Trigonal PdAu2Cu3Sn6 from first principles

This crystal was modelled from AuCuSn2 (R3; itself made from SnCu by substitution) by replacing 33.3% of the Au by Pd in an ordered pattern.

Method
We optimised the atoms and lattice with plane-wave r2SCAN in VASP, keeping the symmetry. For comparison we relaxed it with PBEsol (VASP) and the machine-learned potential PET-MAD-S 1.6.

Computing times, on virtual CPUs of a shared server
Method | k-points | One run
r2SCAN (VASP) | 5×5×5 | not given
r2SCAN (GPAW) | 5×5×5 | 4.4 min on 8 CPUs
PBEsol (VASP) | 5×5×5 | not given
TPSS (VASP) | 5×5×5 | not given
PET-MAD-S 1.6 | n/a | under 1 s on 1 CPU
One run is the wall time to compute the 12-atom cell from scratch, at fixed geometry with those k-points, plus any analysis of its bands, orbitals and charges, which differs between methods.

The density of states is a broadened average over interpolated bands, and can be 20% or more from the value at the Fermi level itself.

Structure
The crystal is trigonal, R3 (No. 146, hexagonal axes), with a = 7.284 Å, c = 15.943 Å. Its sites are Cu 3a (0, 0, 0.6653), 3a (0, 0, 0.3307), 3a (0, 0, 0.1708); Sn 9b (0.3258, 0.3253, 0.2543), 9b (0.0013, 0.3282, 0.0793); Pd 3a (0, 0, 0.0035); Au 3a (0, 0, 0.8292), 3a (0, 0, 0.4997).

Properties
Property | Method and value
Formation energy (eV/atom) | r2SCAN gives −0.133, PBEsol gives −0.205, PET-MAD-S 1.6 gives −0.118
Volume per atom (Å³) | r2SCAN gives 20.35, PBEsol gives 19.96, PET-MAD-S 1.6 gives 20.36
Bulk modulus (GPa) | PET-MAD-S 1.6 gives 85
Density of states within 0.4 eV of E_F (states/eV per atom) | r2SCAN gives 0.32, PBEsol gives 0.34

It has no band gap in r2SCAN.

Stability
At 0 K, PET-MAD-S 1.6 finds no imaginary vibration at the zone centre.